Relaxed structures: Ta3WRu2

The outermost plane of Ru on both faces of a (101) film of Ta3WRu2 was replaced by Co, Cu or Pt. The film has 18 atoms in its cell. They relaxed, at the in-plane lattice that an earlier step gave it.

A (101) film of Ta3WRu2, about 9 Å thick ({310} on the underlying cubic axes), relaxed in PBEsol:
18
Lattice="9.949 0 0 0 3.1751 0 0 0 21.0615" pbc="T T F"
Ta 5.88 0 6.708
Ru 0.721 1.588 6.799
Ta 8.854 0 7.449
W 3.987 1.588 7.506
Ta 1.984 0 8.456
Ru 6.93 1.588 8.578
Ru 9.828 1.588 9.499
Ta 4.932 0 9.599
Ta 7.922 0 10.531
W 2.948 1.588 10.531
Ta 0.963 0 11.463
Ru 6.017 1.588 11.562
Ru 8.915 1.588 12.483
Ta 3.912 0 12.606
Ta 6.991 0 13.613
W 1.909 1.588 13.556
Ru 5.175 1.588 14.263
Ta 0.015 0 14.354

A (101) film of Ta3WRu2, about 9 Å thick ({310} on the underlying cubic axes), relaxed in r2SCAN:
18
Lattice="9.949 0 0 0 3.1751 0 0 0 21.0615" pbc="T T F"
Ta 5.89 0 6.651
Ru 0.719 1.588 6.748
Ta 8.853 0 7.41
W 4.004 1.588 7.475
Ta 1.984 0 8.427
Ru 6.929 1.588 8.57
Ru 9.828 1.588 9.488
Ta 4.927 0 9.59
Ta 7.922 0 10.531
W 2.948 1.588 10.531
Ta 0.969 0 11.472
Ru 6.016 1.588 11.574
Ru 8.916 1.588 12.491
Ta 3.912 0 12.635
W 1.891 1.588 13.586
Ta 6.992 0 13.652
Ru 5.176 1.588 14.313
Ta 0.005 0 14.411

A (101) film of Ta3WRu2, about 9 Å thick ({310} on the underlying cubic axes), with Co for the outermost Ru, spin-polarized, relaxed in PBEsol:
18
Lattice="9.949 0 0 0 3.1751 0 0 0 20.6455" pbc="T T F"
Ta 5.895 0 6.499
Co 0.707 1.588 6.773
Ta 8.882 0 7.296
W 3.976 1.588 7.304
Ta 1.974 0 8.244
Ru 6.94 1.588 8.357
Ru 9.845 1.588 9.31
Ta 4.929 0 9.371
Ta 7.922 0 10.323
W 2.948 1.588 10.323
Ta 0.967 0 11.274
Ru 6 1.588 11.336
Ru 8.905 1.588 12.288
Ta 3.922 0 12.401
Ta 6.963 0 13.35
W 1.919 1.588 13.342
Co 5.189 1.588 13.873
Ta 0.001 0 14.146

A (101) film of Ta3WRu2, about 9 Å thick ({310} on the underlying cubic axes), with Co for the outermost Ru, spin-polarized, relaxed in r2SCAN (doubtful):
18
Lattice="9.949 0 0 0 3.1751 0 0 0 20.6455" pbc="T T F"
Ta 5.937 0 6.455
Co 0.793 1.588 6.572
Ta 8.915 0 7.242
W 4.011 1.588 7.278
Ta 1.976 0 8.198
Ru 6.958 1.588 8.346
Ru 9.841 1.588 9.311
Ta 4.916 0 9.362
Ta 7.922 0 10.323
W 2.948 1.588 10.323
Ta 0.979 0 11.284
Ru 6.004 1.588 11.335
Ru 8.886 1.588 12.3
Ta 3.919 0 12.448
Ta 6.929 0 13.403
W 1.885 1.588 13.367
Co 5.103 1.588 14.073
Ta 9.908 0 14.19

A (101) film of Ta3WRu2, about 9 Å thick ({310} on the underlying cubic axes), with Cu for the outermost Ru, relaxed in PBEsol:
18
Lattice="9.949 0 0 0 3.1751 0 0 0 20.6455" pbc="T T F"
Cu 0.979 1.588 6.394
Ta 5.993 0 6.521
Ta 8.936 0 7.324
W 4.007 1.588 7.311
Ta 1.993 0 8.226
Ru 6.973 1.588 8.36
Ru 9.856 1.588 9.333
Ta 4.912 0 9.363
Ta 7.922 0 10.323
W 2.948 1.588 10.323
Ta 0.984 0 11.282
Ru 5.989 1.588 11.312
Ru 8.872 1.588 12.285
Ta 3.903 0 12.419
Ta 6.909 0 13.321
W 1.889 1.588 13.334
Ta 9.852 0 14.124
Cu 4.917 1.588 14.252

A (101) film of Ta3WRu2, about 9 Å thick ({310} on the underlying cubic axes), with Cu for the outermost Ru, relaxed in r2SCAN:
18
Lattice="9.949 0 0 0 3.1751 0 0 0 20.6455" pbc="T T F"
Cu 0.98 1.588 6.328
Ta 6.001 0 6.474
Ta 8.948 0 7.277
W 4.013 1.588 7.278
Ta 1.987 0 8.196
Ru 6.974 1.588 8.339
Ru 9.849 1.588 9.33
Ta 4.907 0 9.352
Ta 7.922 0 10.323
W 2.948 1.588 10.323
Ta 0.989 0 11.293
Ru 5.996 1.588 11.316
Ru 8.871 1.588 12.306
Ta 3.909 0 12.45
Ta 6.896 0 13.369
W 1.882 1.588 13.367
Ta 9.844 0 14.172
Cu 4.916 1.588 14.317

A (101) film of Ta3WRu2, about 9 Å thick ({310} on the underlying cubic axes), with Pt for the outermost Ru, relaxed in PBEsol:
18
Lattice="9.949 0 0 0 3.1751 0 0 0 20.6455" pbc="T T F"
Pt 0.971 1.588 6.313
Ta 6.004 0 6.486
Ta 9.007 0 7.327
W 4.046 1.588 7.276
Ta 2.005 0 8.226
Ru 6.998 1.588 8.314
Ta 4.921 0 9.335
Ru 9.843 1.588 9.39
Ta 7.922 0 10.323
W 2.948 1.588 10.323
Ta 0.975 0 11.31
Ru 6.002 1.588 11.255
Ru 8.846 1.588 12.332
Ta 3.891 0 12.42
Ta 6.838 0 13.318
W 1.849 1.588 13.369
Ta 9.841 0 14.16
Pt 4.925 1.588 14.332

A (101) film of Ta3WRu2, about 9 Å thick ({310} on the underlying cubic axes), with Pt for the outermost Ru, relaxed in r2SCAN:
18
Lattice="9.949 0 0 0 3.1751 0 0 0 20.6455" pbc="T T F"
Pt 0.955 1.588 6.245
Ta 6.003 0 6.436
W 4.049 1.588 7.241
Ta 9.014 0 7.286
Ta 1.994 0 8.194
Ru 7 1.588 8.29
Ta 4.914 0 9.324
Ru 9.836 1.588 9.393
Ta 7.922 0 10.323
W 2.948 1.588 10.323
Ta 0.982 0 11.321
Ru 6.009 1.588 11.253
Ru 8.845 1.588 12.356
Ta 3.902 0 12.452
Ta 6.831 0 13.36
W 1.846 1.588 13.404
Ta 9.842 0 14.21
Pt 4.941 1.588 14.4
